Orthorhombic Ho3Fe4Ge4 from first principles

The starting structure is Materials Project mp-1206899.

Method
VASP relaxed the atoms and the lattice in PBE, with PBE PAW potentials (Fe_pv, Ge_d, Ho_3), a 520 eV cutoff, Gaussian smearing of 0.1 eV and 6×4×2 k-points along the computed cell's own vectors. The spins are collinear and spin–orbit coupling is left out, so no moment has an orbital part. An atom's moment is the part within a sphere round it, so the atoms' moments needn't add up to the cell's. In a test, such moments on V to Ni lay typically 0.2 to 0.4 μB from measured ordered moments. In a test, a search of spin orders like the one below ended with antiparallel spins for three in four known antiferromagnets, and with parallel ones for seven in eight ferromagnets.

Computing times, on virtual CPUs of a shared Intel Xeon server
Method | k-points | Work | Runs | Total CPU time
PBE (VASP) | 6×4×2 | 1 cell of 22 atoms, relaxed | 9 | 14 h
A total includes any relaxation, mostly from another method's geometry, and further runs for band edges, spin states, other properties or references, whose cells and meshes can differ.

The 4f electrons of Ho are frozen in the core, as in Ho³⁺, so no computed moment includes theirs. By Hund's rules the free ion has 10 μB, from spin and orbit together, and a crystal's field can lower that. The PBE formation energy is against the pure elements, each relaxed by the same method, and has no fitted corrections. In a test on known compounds, such values lay typically 0.05 eV per atom from measured enthalpies, and over 0.18 in one case of ten. It doesn't show whether the crystal is stable against other compounds.

Structure
The crystal is orthorhombic (Immm). Its 22-atom cell in JSON:
{"lattice_angstrom": [[-4.1454, 0.0, 0.0], [0.0, 6.7747, 0.0], [0.0, 0.0, -13.4039]], "species": ["Fe", "Fe", "Fe", "Fe", "Fe", "Fe", "Fe", "Fe", "Ge", "Ge", "Ge", "Ge", "Ge", "Ge", "Ge", "Ge", "Ho", "Ho", "Ho", "Ho", "Ho", "Ho"], "fractional": [[0.5, 0.8165, 0.1789], [0.0, 0.6835, 0.3211], [0.5, 0.1835, 0.1789], [0.0, 0.3165, 0.3211], [0.0, 0.3165, 0.6789], [0.5, 0.1835, 0.8211], [0.0, 0.6835, 0.6789], [0.5, 0.8165, 0.8211], [0.5, 0.5, 0.279], [0.0, 0.0, 0.221], [0.5, 0.6956, 0.0], [0.5, 0.3044, 0.0], [0.0, 0.0, 0.779], [0.5, 0.5, 0.721], [0.0, 0.1956, 0.5], [0.0, 0.8044, 0.5], [0.0, 0.5, 0.1271], [0.5, 0.0, 0.3729], [0.0, 0.0, 0.0], [0.5, 0.0, 0.6271], [0.0, 0.5, 0.8729], [0.5, 0.5, 0.5]]}

Spin moments in μB, without the 4f electrons of Ho, in the same order of atoms:
PBE: 2.00 2.00 2.00 2.00 −2.00 −2.00 −2.00 −2.00 −0.07 −0.07 0.00 0.00 0.07 0.07 0.00 0.00 −0.14 −0.14 0.00 0.14 0.14 0.00

Results
Property | Method and value
Net spin moment of the 22-atom cell, without the 4f electrons of Ho | PBE gives 0.00 μB
Formation energy | PBE gives −0.496 eV/atom
Volume | PBE gives 17.11 Å³ per atom

In PBE the state given has antiparallel spins that cancel, and no gap or one of under 0.1 eV. Its spins started with sizes of 3 μB on Fe. The cell was doubled to hold this order. The crystal was first relaxed from a start with parallel spins, and two other patterns of signs were then tried at that geometry. The lower lay 16 meV per atom of Fe below the first state, so it was relaxed in its turn and is the one given. The first had parallel spins, with a net moment of 15.75 μB for this cell. An order that wasn't tried may lie lower. The relaxation kept the symmetry of the atoms and their starting spins. Any distortions of under 0.02 Å were then averaged out.